TiNb3O8 (P-3m1)

This crystal was modelled from TiS2 (P-3m1) by replacing 75% of the Ti by Nb in an ordered pattern, then replacing S by O.

We optimised the atoms and lattice with plane-wave r2SCAN+D3(BJ) in VASP, keeping the symmetry. For comparison we relaxed it with rev-vdW-DF2 (VASP) and LDA (GPAW).

Computing times, on virtual CPUs of a shared Intel Xeon server
Method | k-points | One run
r2SCAN+D3(BJ) (VASP) | 7×7×7 | not given
rev-vdW-DF2 (VASP) | 7×7×7 | not given
LDA (GPAW) | 7×7×7 | 3.4 min on 8 CPUs
One run is the wall time to compute the 12-atom cell from scratch, at fixed geometry with those k-points, plus any analysis of its bands, orbitals and charges, which differs between methods.

A machine-learned potential finds that this structure, once disturbed, distorts and gains at least 42 meV per atom. r2SCAN+D3(BJ) often misses the gap of magnetic compounds like this one. Optical values are for the mean permittivity over polarisations, from direct transitions, broadened by 0.1 eV or more, and lack excitons, local fields and phonons. They have a k-mesh of their own (10×10×10), which can leave them a few per cent off. Free electrons have Gaussian fillings of 0.2 eV here, and an assumed damping of 0.1 eV. In tests on transparent crystals, the index at 589 nm was typically 11% too high in PBEsol and 6% too high in r2SCAN. In tests on known metals, the reflectance of orange or red light was typically 5 points off, but up to 30 in coloured ones such as copper and gold. Where d or f shells are partly filled, semilocal DFT can put their empty levels several eV too low, or make an insulator a metal, and the spectrum is then far off. The spins were started parallel, and another order may lie lower.

Formation energy (eV/atom): r2SCAN+D3(BJ) gives −2.688, rev-vdW-DF2 gives −2.626
Spin moment per atom (μB): r2SCAN+D3(BJ) gives 0.25, rev-vdW-DF2 gives 0.25, LDA gives 0.00
Volume per atom (Å³): r2SCAN+D3(BJ) gives 12.42, rev-vdW-DF2 gives 12.57
Reflectance at 589 nm (%): r2SCAN+D3(BJ) gives 4.8, rev-vdW-DF2 gives 6.7

It has no band gap in r2SCAN+D3(BJ), and the states at the Fermi level are mainly Nb d and Ti d.

The crystal is trigonal (P-3m1). Its primitive cell in extended XYZ format, in Å:
12
Lattice="0 0 -4.4435 3.1112 -5.3887 0 -3.1112 -5.3887 0" pbc="T T T"
O 1.544 -4.497 -3.486
O 0 -7.172 -3.486
O 0 -1.796 -3.434
O -1.544 -4.497 -3.486
O 0 -8.981 -1.009
O 1.544 -6.28 -0.958
O -1.544 -6.28 -0.958
O 0 -3.606 -0.958
Nb 0 0 0
Nb -1.556 -2.694 0
Nb 1.556 -2.694 0
Ti 0 -5.389 0